Co2PI (R-3m)

Co2PI was built from Mn2PBr (R-3m; itself made from MnS by substitution) by replacing Br by I, then replacing Mn by Fe, then replacing Fe by Co.

Structure relaxed by PBEsol in the program VASP. Also run on that structure: r2SCAN (VASP). Relaxed separately: the machine-learned potential MACE-MPA-0.

Computing times, on virtual CPUs of a shared server
Method | k-points | One run
PBEsol (VASP) | 12×12×12 | 3.6 min on 1 CPU
r2SCAN (VASP) | 12×12×12 | 13 min on 2 CPUs
MACE-MPA-0 | n/a | under 1 s on 1 CPU
One run is the wall time to compute the 4-atom cell from scratch, at fixed geometry with those k-points, plus any analysis of its bands, orbitals and charges, which differs between methods.

A machine-learned potential finds that this structure, once disturbed, distorts and gains at least 182 meV per atom. The density of states is a broadened average over interpolated bands, and can be 20% or more from the value at the Fermi level itself. The properties listed below are for a state with no moment on Co. The formation energy's elemental references include the I2 molecule and orthorhombic P. The Fermi velocity is from interpolated bands, which at times puts it 10 to 20% too low.

data_Co2PI
_symmetry_space_group_name_H-M 'R-3m'
_symmetry_Int_Tables_number 166
_cell_length_a 3.533
_cell_length_b 3.533
_cell_length_c 16.696
_cell_angle_alpha 90
_cell_angle_beta 90
_cell_angle_gamma 120
loop_
_atom_site_label
_atom_site_fract_x
_atom_site_fract_y
_atom_site_fract_z
P1 0 0 0.5
Co1 0 0 0.2163
I1 0 0 0

Property | PBEsol | MACE-MPA-0 | r2SCAN
Formation energy (eV/atom) | −0.209 | −0.121 | n/a
Volume per atom (Å³) | 15.04 | 16.26 | n/a
Bulk modulus (GPa) | n/a | 83 | n/a
Density of states at E_F (states/eV per atom) | 0.72 | n/a | 0.63
Mean Fermi velocity (10⁵ m/s) | 2.6 | n/a | 2.7

It has no band gap in PBEsol, and the states at the Fermi level are mainly Co d.

At 0 K, MACE-MPA-0 finds it unstable, with imaginary vibration in a supercell of 32 atoms (down to 60i cm⁻¹).